Relaxed structures: MoPtPdNi

In MoPtPdNi, one Pt atom in 8 was replaced by Fe or Ag. All runs used one cell of 32 atoms, in which the atoms and the lattice relaxed.

MoPtPdNi (P4mm), relaxed in PBEsol:
{"group": "P4mm", "cell": {"a": 2.716, "c": 7.452}, "sites": [["Mo", "1a", 0, 0, 0.9999], ["Ni", "1b", 0.5, 0.5, 0.2244], ["Pd", "1a", 0, 0, 0.4625], ["Pt", "1b", 0.5, 0.5, 0.7388]]}

Fe substituting for Pt in MoPtPdNi (P4mm), 1 in 8, spin-polarized, relaxed in PBEsol:
{"group": "I4mm", "cell": {"a": 7.625, "c": 15.019}, "sites": [["Fe", "2a", 0, 0, 0.14], ["Mo", "8d", 0, 0.248, 0], ["Mo", "8d", 0, 0.2494, 0.5011], ["Ni", "2a", 0, 0, 0.3876], ["Ni", "2a", 0, 0, 0.8858], ["Ni", "4b", 0, 0.5, 0.3878], ["Ni", "8c", 0.249, 0.249, 0.3872], ["Pd", "8d", 0, 0.2487, 0.2672], ["Pd", "8d", 0, 0.2508, 0.768], ["Pt", "2a", 0, 0, 0.6316], ["Pt", "4b", 0, 0.5, 0.1299], ["Pt", "8c", 0.2445, 0.2445, 0.1309]]}

Ag substituting for Pt in MoPtPdNi (P4mm), 1 in 8, relaxed in PBEsol:
{"group": "I4mm", "cell": {"a": 7.679, "c": 14.952}, "sites": [["Ag", "2a", 0, 0, 0.1377], ["Mo", "8d", 0, 0.2497, 0.4998], ["Mo", "8d", 0, 0.2525, 0.9993], ["Ni", "2a", 0, 0, 0.3869], ["Ni", "2a", 0, 0, 0.8877], ["Ni", "4b", 0, 0.5, 0.3878], ["Ni", "8c", 0.2493, 0.2493, 0.8877], ["Pd", "8d", 0, 0.2495, 0.7684], ["Pd", "8d", 0, 0.2523, 0.2695], ["Pt", "2a", 0, 0, 0.6303], ["Pt", "4b", 0, 0.5, 0.1299], ["Pt", "8c", 0.2496, 0.2496, 0.6303]]}
